Orthorhombic GaB3P2Sb2 from first principles

GaB3P2Sb2 was built from GaAl3P2Sb2 (Amm2; itself made from AlP by substitution) by replacing Al by B.

How was it computed?
r2SCAN: meta-GGA DFT (our DFT code), gave the structure
PBEsol: plane-wave DFT (our DFT code), relaxed for itself
PET-OMAD-S: machine-learned potential, relaxed for itself

Computing times, on virtual CPUs of a shared AMD EPYC server
Method | k-points | One run
r2SCAN (our DFT code) | 9×6×6 | 60 s on 1 CPU
r2SCAN (VASP) | 9×6×6 | not given
PBEsol (our DFT code) | 9×6×6 | 38 s on 1 CPU
r2SCAN+SOC (our DFT code) | 9×6×6 | 2.1 min on 1 CPU
HISS (our DFT code) | 9×6×6 | 1.7 min on 4 CPUs
HSE06 (VASP) | 8×6×6 | not given
PET-OMAD-S | n/a | under 1 s on 1 CPU
One run is the wall time to compute the 8-atom cell from scratch, at fixed geometry with those k-points, plus any analysis of its bands, orbitals and charges, which differs between methods. HSE06 (VASP) takes its exact exchange from every second k-point along each axis.

The formation energy's elemental references include orthorhombic P. The density of states is a broadened average over interpolated bands, and can be 20% or more from the value at the Fermi level itself.

Where are the atoms?
The crystal is orthorhombic (Amm2). Its primitive cell in JSON:
{"lattice_angstrom": [[0.0, 0.0, -3.5309], [5.212, 3.6552, 0.0], [5.212, -3.6552, 0.0]], "species": ["B", "B", "B", "P", "P", "Ga", "Sb", "Sb"], "fractional": [[0.0, 0.5116, 0.0202], [0.5, 0.4825, 0.4825], [0.0, 0.0202, 0.5116], [0.5, 0.5969, 0.1406], [0.5, 0.1406, 0.5969], [0.5, 0.9776, 0.9776], [0.0, 0.6264, 0.6264], [0.0, 0.1441, 0.1441]]}

What is known of its stability?
At 0 K, PBEsol finds no imaginary vibration at the zone centre. In r2SCAN it is unstable against its elements.

What does the calculation predict?
Property | Method and value
Formation energy (eV/atom) | r2SCAN gives 0.135, PBEsol gives 0.169, PET-OMAD-S gives 0.140
Volume per atom (Å³) | r2SCAN gives 16.82, PBEsol gives 16.47, PET-OMAD-S gives 16.45
Bulk modulus (GPa) | PBEsol gives 103, PET-OMAD-S gives 105
Density of states at E_F (states/eV per atom) | r2SCAN gives 0.11, PBEsol gives 0.16

It has no band gap in r2SCAN. It has none in HISS or HSE06 either.